Relaxed structures: ZrS2

In ZrS2, one Zr atom in 8 was replaced by Y, Sb or Hf. All runs used one cell of 24 atoms, in which the atoms and the lattice relaxed.

Y substituting for Zr in ZrS2 (P63mc), 1 in 8, relaxed in r2SCAN+D3(BJ):
{"group": "P3m1", "cell": {"a": 7.421, "c": 11.658}, "sites": [["S", "1a", 0, 0, 0.8779], ["S", "1b", "1/3", "2/3", 0.3759], ["S", "1c", "2/3", "1/3", 0.1212], ["S", "1c", "2/3", "1/3", 0.6237], ["S", "3d", 0.0002, 0.5001, 0.8784], ["S", "3d", 0.1666, 0.3331, 0.1217], ["S", "3d", 0.175, 0.3501, 0.6252], ["S", "3d", 0.3488, 0.1744, 0.375], ["Y", "1a", 0, 0, 0.501], ["Zr", "1b", "1/3", "2/3", 0.0006], ["Zr", "3d", 0.3334, 0.1667, 0.9998], ["Zr", "3d", 0.5, 0, 0.4997]]}

Y substituting for Zr in ZrS2 (P63mc), 1 in 8, relaxed in rVV10:
{"group": "P3m1", "cell": {"a": 7.486, "c": 11.654}, "sites": [["S", "1a", 0, 0, 0.8761], ["S", "1b", "1/3", "2/3", 0.3743], ["S", "1c", "2/3", "1/3", 0.1227], ["S", "1c", "2/3", "1/3", 0.6253], ["S", "3d", 0.0004, 0.5002, 0.8768], ["S", "3d", 0.1665, 0.3329, 0.1233], ["S", "3d", 0.175, 0.3499, 0.6267], ["S", "3d", 0.3483, 0.1741, 0.3736], ["Y", "1a", 0, 0, 0.5014], ["Zr", "1b", "1/3", "2/3", 0.0008], ["Zr", "3d", 0.3334, 0.1667, 0.9997], ["Zr", "3d", 0.5, 0.0001, 0.4997]]}

Y substituting for Zr in ZrS2 (P63mc), 1 in 8, relaxed in r2SCAN+rVV10:
{"group": "P3m1", "cell": {"a": 7.427, "c": 11.696}, "sites": [["S", "1a", 0, 0, 0.8781], ["S", "1b", "1/3", "2/3", 0.3761], ["S", "1c", "2/3", "1/3", 0.1211], ["S", "1c", "2/3", "1/3", 0.6235], ["S", "3d", 0.0002, 0.5001, 0.8786], ["S", "3d", 0.1666, 0.3331, 0.1215], ["S", "3d", 0.1751, 0.3501, 0.625], ["S", "3d", 0.3488, 0.1744, 0.3753], ["Y", "1a", 0, 0, 0.501], ["Zr", "1b", "1/3", "2/3", 0.0004], ["Zr", "3d", 0.3334, 0.1667, 0.9998], ["Zr", "3d", 0.5, 0, 0.4997]]}

Sb substituting for Zr in ZrS2 (P63mc), 1 in 8, spin-polarized, relaxed in r2SCAN+D3(BJ):
{"group": "P3m1", "cell": {"a": 7.382, "c": 11.783}, "sites": [["S", "1a", 0, 0, 0.8779], ["S", "1b", "1/3", "2/3", 0.3787], ["S", "1c", "2/3", "1/3", 0.1212], ["S", "1c", "2/3", "1/3", 0.6218], ["S", "3d", 0.0001, 0.5, 0.8782], ["S", "3d", 0.1666, 0.3331, 0.1208], ["S", "3d", 0.1678, 0.3357, 0.6232], ["S", "3d", 0.3349, 0.1675, 0.378], ["Sb", "1a", 0, 0, 0.5014], ["Zr", "1b", "1/3", "2/3", 0], ["Zr", "3d", 0.3332, 0.1666, 0.9993], ["Zr", "3d", 0.5001, 0.0002, 0.5001]]}

Sb substituting for Zr in ZrS2 (P63mc), 1 in 8, spin-polarized, relaxed in rVV10:
{"group": "P3m1", "cell": {"a": 7.46, "c": 11.741}, "sites": [["S", "1a", 0, 0, 0.876], ["S", "1b", "1/3", "2/3", 0.3767], ["S", "1c", "2/3", "1/3", 0.1228], ["S", "1c", "2/3", "1/3", 0.6235], ["S", "3d", 0.0004, 0.5002, 0.8767], ["S", "3d", 0.1664, 0.3327, 0.1225], ["S", "3d", 0.17, 0.34, 0.6261], ["S", "3d", 0.3388, 0.1694, 0.3752], ["Sb", "1a", 0, 0, 0.5019], ["Zr", "1b", "1/3", "2/3", 0.0008], ["Zr", "3d", 0.3333, 0.1666, 0.9991], ["Zr", "3d", 0.5002, 0.0003, 0.4999]]}

Sb substituting for Zr in ZrS2 (P63mc), 1 in 8, spin-polarized, relaxed in r2SCAN+rVV10:
{"group": "P3m1", "cell": {"a": 7.389, "c": 11.825}, "sites": [["S", "1a", 0, 0, 0.8782], ["S", "1b", "1/3", "2/3", 0.379], ["S", "1c", "2/3", "1/3", 0.1209], ["S", "1c", "2/3", "1/3", 0.6215], ["S", "3d", 0, 0.5, 0.8784], ["S", "3d", 0.1666, 0.3331, 0.1205], ["S", "3d", 0.168, 0.3359, 0.623], ["S", "3d", 0.3348, 0.1674, 0.3783], ["Sb", "1a", 0, 0, 0.5017], ["Zr", "1b", "1/3", "2/3", 0.9999], ["Zr", "3d", 0.3332, 0.1666, 0.9993], ["Zr", "3d", 0.5001, 0.0002, 0.5]]}

Hf substituting for Zr in ZrS2 (P63mc), 1 in 8, relaxed in r2SCAN+D3(BJ):
{"group": "P3m1", "cell": {"a": 7.342, "c": 11.812}, "sites": [["Hf", "1a", 0, 0, 0.5], ["S", "1a", 0, 0, 0.8782], ["S", "1b", "1/3", "2/3", 0.3784], ["S", "1c", "2/3", "1/3", 0.1219], ["S", "1c", "2/3", "1/3", 0.6217], ["S", "3d", 0.1653, 0.3306, 0.6213], ["S", "3d", 0.1667, 0.3334, 0.1218], ["S", "3d", 0.3306, 0.1653, 0.3788], ["S", "3d", 0.5, 0.0001, 0.8781], ["Zr", "1b", "1/3", "2/3", 0.9998], ["Zr", "3d", 0.3333, 0.1667, 0.9999], ["Zr", "3d", 0.5, 0, 0.5]]}

Hf substituting for Zr in ZrS2 (P63mc), 1 in 8, relaxed in rVV10:
{"group": "P3m1", "cell": {"a": 7.409, "c": 11.777}, "sites": [["Hf", "1a", 0, 0, 0.5001], ["S", "1a", 0, 0, 0.8763], ["S", "1b", "1/3", "2/3", 0.3765], ["S", "1c", "2/3", "1/3", 0.1237], ["S", "1c", "2/3", "1/3", 0.6236], ["S", "3d", 0.1655, 0.331, 0.6233], ["S", "3d", 0.1667, 0.3334, 0.1236], ["S", "3d", 0.331, 0.1655, 0.3769], ["S", "3d", 0.5, 0.0001, 0.8762], ["Zr", "1b", "1/3", "2/3", 0.9998], ["Zr", "3d", "1/3", "1/6", 0.9999], ["Zr", "3d", 0.5, 0, 0.5]]}

Hf substituting for Zr in ZrS2 (P63mc), 1 in 8, relaxed in r2SCAN+rVV10:
{"group": "P3m1", "cell": {"a": 7.348, "c": 11.85}, "sites": [["Hf", "1a", 0, 0, 0.5], ["S", "1a", 0, 0, 0.8784], ["S", "1b", "1/3", "2/3", 0.3786], ["S", "1c", "2/3", "1/3", 0.1217], ["S", "1c", "2/3", "1/3", 0.6215], ["S", "3d", 0.1653, 0.3305, 0.6211], ["S", "3d", 0.1667, 0.3334, 0.1216], ["S", "3d", 0.3306, 0.1653, 0.3791], ["S", "3d", 0.5, 0.0001, 0.8783], ["Zr", "1b", "1/3", "2/3", 0.9998], ["Zr", "3d", 0, 0.5, 0.5], ["Zr", "3d", 0.3333, 0.1667, 0.9999]]}
